Pb2OBr2 (P42/nmc)

This crystal was built from Pb2OF2 (P42/nmc) by replacing F by Br.

We optimised the atoms and lattice with plane-wave PBEsol in our DFT code, keeping the symmetry. We then ran the hybrid r2SCANh (VASP) on the result. For comparison we relaxed it with the machine-learned potential SevenNet-l3i5.

Computing times, on virtual CPUs of a shared Intel Xeon (Granite Rapids) server
Method | k-points | One run
PBEsol (our DFT code) | 2×2×3 | 2.3 min on 1 CPU
r2SCAN+rVV10 (our DFT code) | 2×2×3 | 48 s on 2 CPUs
r2SCANh (VASP) | 1×1×2 | not given
SevenNet-l3i5 | n/a | under 1 s on 1 CPU
One run is the wall time to compute the 20-atom cell from scratch, at fixed geometry with those k-points, plus any analysis of its bands, orbitals and charges, which differs between methods.

An atom moved by 1.1 Å as the cell relaxed, so its bonds may not be those that it was built with. A machine-learned potential finds that this structure, once disturbed, distorts and gains at least 37 meV per atom. The relaxed crystal lies within 0.1 Å of the higher symmetry I4/mmm. In a test of crystals so near a higher symmetry, about one in twenty had stopped over 1 meV per atom short of its minimum. The r2SCANh k-mesh misses a band edge, which was reached by a step of 0.41 eV along the PBEsol bands. Spin-orbit coupling is left out of the properties listed below, though the crystal holds Pb. The formation energy's elemental references include the Br2 molecule.

Property | Method and value
Band gap (eV) | PBEsol gives 1.74, r2SCANh gives 3.00
Formation energy (eV/atom) | PBEsol gives −1.088, SevenNet-l3i5 gives −1.085
Volume per atom (Å³) | PBEsol gives 26.21, SevenNet-l3i5 gives 28.67
Harmonic-mean electron mass (m_e) | PBEsol gives 0.343
Harmonic-mean hole mass (m_e) | PBEsol gives 0.86

In PBEsol the gap is indirect; the valence edge is mainly Br p; the conduction edge is mainly Pb p.

At 0 K, PBEsol finds it unstable, with imaginary vibration at the zone centre (down to 28i cm⁻¹).

{"space_group": "P42/nmc (No. 137, origin choice 1)", "abc_angstrom": [9.571, 9.571, 5.724], "angles": [90, 90, 90], "sites": [["O", "4d", 0.5, 0, 0.2483], ["Br", "8f", 0.1778, 0.1778, 0], ["Pb", "8g", 0.308, 0, 0.4979]]}

Pb has 6 Br at 3.09 to 3.57 and 2 O at 2.33 Å.